Relaxed structures: HfSiC2

Films of HfSiC2 with (010) faces were cut to different thicknesses. Each has the bulk's composition, and bare surfaces. Indices refer to the conventional cell of the ordered crystal (Pmc21). The in-plane lattice was held at the bulk's, and all atoms relaxed.

The (010) surface of HfSiC2 (Pmc21), 6.2 Å film, relaxed in HSE06 (VASP):
8
Lattice="4.89 0 0 0 3.3391 0 0 0 17.0122" pbc="T T F"
C 2.808 0 6.511
Hf 0.245 0 6.581
Si 2.489 1.67 7.419
C 0.571 1.67 7.771
C 3.016 1.67 9.241
Si 0.044 1.67 9.594
Hf 2.69 0 10.431
C 0.363 0 10.501

The (010) surface of HfSiC2 (Pmc21), 6.2 Å film, relaxed in PBEsol (GPAW):
8
Lattice="4.8411 0 0 0 3.3412 0 0 0 17.0122" pbc="T T F"
C 2.766 0 6.474
Hf 0.253 0 6.566
Si 2.479 1.671 7.39
C 0.554 1.671 7.783
C 2.974 1.671 9.229
Si 0.058 1.671 9.622
Hf 2.674 0 10.446
C 0.345 0 10.539

The (010) surface of HfSiC2 (Pmc21), 6.2 Å film, relaxed in r2SCAN (VASP):
8
Lattice="4.9316 0 0 0 3.3395 0 0 0 17.0122" pbc="T T F"
C 2.853 0 6.527
Hf 0.225 0 6.575
Si 2.502 1.67 7.421
C 0.585 1.67 7.768
C 3.051 1.67 9.244
Si 0.036 1.67 9.591
Hf 2.691 0 10.437
C 0.387 0 10.485

The (010) surface of HfSiC2 (Pmc21), 12.4 Å film, relaxed in HSE06 (VASP):
16
Lattice="4.89 0 0 0 3.3391 0 0 0 23.2255" pbc="T T F"
C 2.832 0 6.549
Hf 0.274 0 6.593
Si 2.52 1.67 7.479
C 0.592 1.67 7.782
C 3.04 1.67 9.289
Si 4.881 1.67 9.544
C 0.363 0 10.49
Hf 2.612 0 10.499
Hf 0.167 0 12.726
C 2.808 0 12.736
Si 2.436 1.67 13.682
C 0.595 1.67 13.936
C 3.037 1.67 15.444
Si 0.075 1.67 15.746
Hf 2.719 0 16.633
C 0.387 0 16.676

The (010) surface of HfSiC2 (Pmc21), 12.4 Å film, relaxed in PBEsol (GPAW):
16
Lattice="4.8411 0 0 0 3.3412 0 0 0 23.2255" pbc="T T F"
Hf 0.279 0 6.546
C 2.79 0 6.49
Si 2.507 1.671 7.428
C 0.572 1.671 7.759
C 2.993 1.671 9.257
Si 0.008 1.671 9.541
C 0.349 0 10.488
Hf 2.605 0 10.496
Hf 0.185 0 12.729
C 2.77 0 12.738
Si 2.428 1.671 13.685
C 0.573 1.671 13.969
C 2.993 1.671 15.467
Si 0.087 1.671 15.798
C 0.369 0 16.736
Hf 2.699 0 16.679

The (010) surface of HfSiC2 (Pmc21), 12.4 Å film, relaxed in r2SCAN (VASP):
16
Lattice="4.9316 0 0 0 3.3395 0 0 0 23.2255" pbc="T T F"
Hf 0.252 0 6.591
C 2.878 0 6.57
Si 2.534 1.67 7.486
C 0.607 1.67 7.784
C 3.075 1.67 9.294
Si 4.917 1.67 9.546
C 0.375 0 10.487
Hf 2.623 0 10.504
Hf 0.157 0 12.721
C 2.841 0 12.738
Si 2.451 1.67 13.679
C 0.609 1.67 13.931
C 3.073 1.67 15.442
Si 0.068 1.67 15.74
Hf 2.718 0 16.635
C 0.412 0 16.656

The (010) surface of HfSiC2 (Pmc21), 18.6 Å film, relaxed in HSE06 (VASP):
24
Lattice="4.89 0 0 0 3.3391 0 0 0 29.4389" pbc="T T F"
Hf 0.282 0 6.611
C 2.842 0 6.569
Si 2.529 1.67 7.5
C 0.6 1.67 7.8
C 3.048 1.67 9.311
Si 4.888 1.67 9.561
C 0.371 0 10.507
Hf 2.62 0 10.523
Hf 0.177 0 12.738
C 2.816 0 12.762
Si 2.454 1.67 13.737
C 0.601 1.67 13.949
C 3.046 1.67 15.49
Si 0.009 1.67 15.702
C 0.371 0 16.677
Hf 2.622 0 16.701
Hf 0.175 0 18.916
C 2.816 0 18.931
Si 2.443 1.67 19.878
C 0.603 1.67 20.128
C 3.045 1.67 21.639
Si 0.084 1.67 21.939
Hf 2.727 0 22.828
C 0.397 0 22.869

The (010) surface of HfSiC2 (Pmc21), 18.6 Å film, relaxed in PBEsol (GPAW):
24
Lattice="4.8411 0 0 0 3.3412 0 0 0 29.4389" pbc="T T F"
Hf 0.287 0 6.542
C 2.798 0 6.488
Si 2.515 1.671 7.426
C 0.581 1.671 7.755
C 3.001 1.671 9.256
Si 0.014 1.671 9.535
C 0.356 0 10.481
Hf 2.61 0 10.497
Hf 0.193 0 12.716
C 2.778 0 12.741
Si 2.445 1.671 13.716
C 0.578 1.671 13.949
C 2.998 1.671 15.49
Si 0.024 1.671 15.723
C 0.357 0 16.698
Hf 2.613 0 16.723
Hf 0.19 0 18.942
C 2.777 0 18.957
Si 2.434 1.671 19.904
C 0.58 1.671 20.183
C 3.001 1.671 21.684
Si 0.094 1.671 22.013
Hf 2.707 0 22.896
C 0.377 0 22.951

The (010) surface of HfSiC2 (Pmc21), 18.6 Å film, relaxed in r2SCAN (VASP):
24
Lattice="4.9316 0 0 0 3.3395 0 0 0 29.4389" pbc="T T F"
Hf 0.26 0 6.617
C 2.886 0 6.596
Si 2.542 1.67 7.513
C 0.615 1.67 7.809
C 3.083 1.67 9.322
Si 4.924 1.67 9.57
C 0.383 0 10.511
Hf 2.63 0 10.534
Hf 0.167 0 12.739
C 2.85 0 12.77
Si 2.469 1.67 13.739
C 0.615 1.67 13.949
C 3.081 1.67 15.49
Si 0.004 1.67 15.7
C 0.384 0 16.669
Hf 2.632 0 16.7
Hf 0.165 0 18.905
C 2.849 0 18.928
Si 2.458 1.67 19.868
C 0.617 1.67 20.117
C 3.081 1.67 21.63
Si 0.076 1.67 21.926
C 0.42 0 22.843
Hf 2.726 0 22.822
